Computed properties of Ba2SrScO6 (Fm-3m)

This crystal was modelled from Ba2SrFeO6 (Fm-3m) by replacing Fe by Sc.

The geometry is from r2SCAN (VASP, 520 eV cutoff) under symmetry constraints. Values from PBEsol (VASP) and the machine-learned potential PET-OMat-S follow a separate relaxation.

Computing times, on virtual CPUs of a shared Intel Xeon server
Method | k-points | One run
r2SCAN (VASP) | 6×6×6 | 3.1 min on 2 CPUs
PBEsol (VASP) | 6×6×6 | 1.9 min on 1 CPU
revTPSS (VASP) | 6×6×6 | 6.1 min on 1 CPU
PET-OMat-S | n/a | under 1 s on 1 CPU
One run is the wall time to compute the 10-atom cell from scratch, at fixed geometry with those k-points, plus any analysis of its bands, orbitals and charges, which differs between methods.

A machine-learned potential finds that this structure, once disturbed, distorts and gains at least 79 meV per atom. r2SCAN: This metal's shear constants change too much with the k-mesh or smearing to give. The density of states is a broadened average over interpolated bands, and can be 20% or more from the value at the Fermi level itself.

Formation energy (eV/atom): r2SCAN gives −2.427, PBEsol gives −2.298
Volume per atom (Å³): r2SCAN gives 16.97, PBEsol gives 16.47, PET-OMat-S gives 17.56
Density of states at E_F (states/eV per atom): r2SCAN gives 1.62, PBEsol gives 1.53

It has no band gap in r2SCAN, and the states at the Fermi level are mainly O p.

At 0 K, r2SCAN finds it unstable against strain.

The crystal is cubic (Fm-3m). Its primitive cell in extended XYZ format, in Å:
10
Lattice="0 4.3939 4.3939 4.3939 0 4.3939 4.3939 4.3939 0" pbc="T T T"
O 2.341 4.394 4.394
O 6.446 4.394 4.394
O 4.394 2.341 4.394
O 4.394 6.446 4.394
O 4.394 4.394 2.341
O 4.394 4.394 6.446
Sc 4.394 4.394 4.394
Sr 0 0 0
Ba 2.197 2.197 2.197
Ba 6.591 6.591 6.591